Relaxed structures: K2Zn6O7

Biaxial strain was applied to K2Zn6O7 in the (100) plane. Positive strain is tensile. The atoms and the rest of the lattice relaxed, so that the only stress is the imposed one.

K2Zn6O7 (P42/mnm), -1.5% biaxial strain in the (100) plane, relaxed in r2SCAN (VASP):
{"group": "Pnnm", "cell": {"a": 10.684, "b": 11.052, "c": 3.276}, "sites": [["K", "4g", 0.1332, 0.8487, 0.5], ["O", "2a", 0, 0, 0], ["O", "4g", 0.0017, 0.6786, 0], ["O", "4g", 0.1965, 0.49, 0.5], ["O", "4g", 0.1972, 0.189, 0.5], ["Zn", "4g", 0.0957, 0.3415, 0.5], ["Zn", "4g", 0.1343, 0.1069, 0], ["Zn", "4g", 0.1469, 0.5778, 0]]}

K2Zn6O7 (P42/mnm), -1.5% biaxial strain in the (100) plane, relaxed in PBEsol (VASP):
{"group": "Pnnm", "cell": {"a": 10.67, "b": 11.046, "c": 3.269}, "sites": [["K", "4g", 0.1321, 0.8496, 0.5], ["O", "2a", 0, 0, 0], ["O", "4g", 0.0014, 0.6805, 0], ["O", "4g", 0.1959, 0.49, 0.5], ["O", "4g", 0.1979, 0.1885, 0.5], ["Zn", "4g", 0.0963, 0.3408, 0.5], ["Zn", "4g", 0.1348, 0.1062, 0], ["Zn", "4g", 0.1452, 0.5781, 0]]}

K2Zn6O7 (P42/mnm), -0.75% biaxial strain in the (100) plane, relaxed in r2SCAN (VASP):
{"group": "Pnnm", "cell": {"a": 10.765, "b": 10.971, "c": 3.301}, "sites": [["K", "4g", 0.133, 0.849, 0.5], ["O", "2a", 0, 0, 0], ["O", "4g", 0.0011, 0.6771, 0], ["O", "4g", 0.1965, 0.1887, 0.5], ["O", "4g", 0.1968, 0.4908, 0.5], ["Zn", "4g", 0.0951, 0.342, 0.5], ["Zn", "4g", 0.1341, 0.1071, 0], ["Zn", "4g", 0.1475, 0.5781, 0]]}

K2Zn6O7 (P42/mnm), -0.75% biaxial strain in the (100) plane, relaxed in PBEsol (VASP) (doubtful: the cell's symmetry or starting geometry may have kept it from a lower structure):
{"group": "Pnnm", "cell": {"a": 10.751, "b": 10.913, "c": 3.294}, "sites": [["K", "4g", 0.1408, 0.8578, 0.5], ["O", "2a", 0, 0, 0], ["O", "4g", 0.0042, 0.6893, 0], ["O", "4g", 0.1892, 0.4948, 0.5], ["O", "4g", 0.1939, 0.1928, 0.5], ["Zn", "4g", 0.0884, 0.3473, 0.5], ["Zn", "4g", 0.1227, 0.1198, 0], ["Zn", "4g", 0.1506, 0.5863, 0]]}

K2Zn6O7 (P42/mnm), +0.75% biaxial strain in the (100) plane, relaxed in r2SCAN (VASP):
{"group": "Pnnm", "cell": {"a": 10.786, "b": 10.928, "c": 3.351}, "sites": [["K", "4g", 0.1319, 0.8495, 0], ["O", "2b", 0, 0, 0.5], ["O", "4g", 0.0008, 0.3243, 0.5], ["O", "4g", 0.1958, 0.4924, 0], ["O", "4g", 0.1959, 0.1875, 0], ["Zn", "4g", 0.0951, 0.3418, 0], ["Zn", "4g", 0.1354, 0.1067, 0.5], ["Zn", "4g", 0.1469, 0.5777, 0.5]]}

K2Zn6O7 (P42/mnm), +0.75% biaxial strain in the (100) plane, relaxed in PBEsol (VASP):
{"group": "Pnnm", "cell": {"a": 10.774, "b": 10.913, "c": 3.344}, "sites": [["K", "4g", 0.1318, 0.8512, 0], ["O", "2b", 0, 0, 0.5], ["O", "4g", 0.0003, 0.322, 0.5], ["O", "4g", 0.1953, 0.4931, 0], ["O", "4g", 0.1955, 0.188, 0], ["Zn", "4g", 0.0944, 0.3428, 0], ["Zn", "4g", 0.1341, 0.1082, 0.5], ["Zn", "4g", 0.1468, 0.579, 0.5]]}

K2Zn6O7 (P42/mnm), +1.5% biaxial strain in the (100) plane, relaxed in r2SCAN (VASP):
{"group": "Pnnm", "cell": {"a": 10.715, "b": 11.009, "c": 3.376}, "sites": [["K", "4g", 0.1313, 0.85, 0], ["O", "2b", 0, 0, 0.5], ["O", "4g", 0.0015, 0.3247, 0.5], ["O", "4g", 0.1948, 0.4927, 0], ["O", "4g", 0.1951, 0.1869, 0], ["Zn", "4g", 0.095, 0.3417, 0], ["Zn", "4g", 0.1358, 0.107, 0.5], ["Zn", "4g", 0.1468, 0.577, 0.5]]}

K2Zn6O7 (P42/mnm), +1.5% biaxial strain in the (100) plane, relaxed in PBEsol (VASP):
{"group": "Pnnm", "cell": {"a": 10.701, "b": 10.995, "c": 3.369}, "sites": [["K", "4g", 0.1304, 0.8514, 0], ["O", "2b", 0, 0, 0.5], ["O", "4g", 0.0018, 0.3225, 0.5], ["O", "4g", 0.194, 0.4934, 0], ["O", "4g", 0.1954, 0.1869, 0], ["Zn", "4g", 0.0954, 0.3419, 0], ["Zn", "4g", 0.1355, 0.1073, 0.5], ["Zn", "4g", 0.1456, 0.5782, 0.5]]}

K2Zn6O7 (P42/mnm), +1.5% biaxial strain in the (100) plane, other dimensions held, relaxed in r2SCAN (VASP):
{"group": "Pnnm", "cell": {"a": 10.846, "b": 11.009, "c": 3.376}, "sites": [["K", "4g", 0.1308, 0.8495, 0], ["O", "2b", 0, 0, 0.5], ["O", "4g", 0.0012, 0.3269, 0.5], ["O", "4g", 0.1943, 0.1865, 0], ["O", "4g", 0.1956, 0.4925, 0], ["Zn", "4g", 0.095, 0.3418, 0], ["Zn", "4g", 0.1358, 0.1058, 0.5], ["Zn", "4g", 0.1472, 0.577, 0.5]]}

K2Zn6O7 (P42/mnm), +1.5% biaxial strain in the (100) plane, other dimensions held, relaxed in PBEsol (VASP):
{"group": "Pnnm", "cell": {"a": 10.832, "b": 10.995, "c": 3.369}, "sites": [["K", "4g", 0.1297, 0.8507, 0], ["O", "2b", 0, 0, 0.5], ["O", "4g", 0.001, 0.3251, 0.5], ["O", "4g", 0.1943, 0.1864, 0], ["O", "4g", 0.1952, 0.4929, 0], ["Zn", "4g", 0.095, 0.3421, 0], ["Zn", "4g", 0.1355, 0.106, 0.5], ["Zn", "4g", 0.1467, 0.5778, 0.5]]}
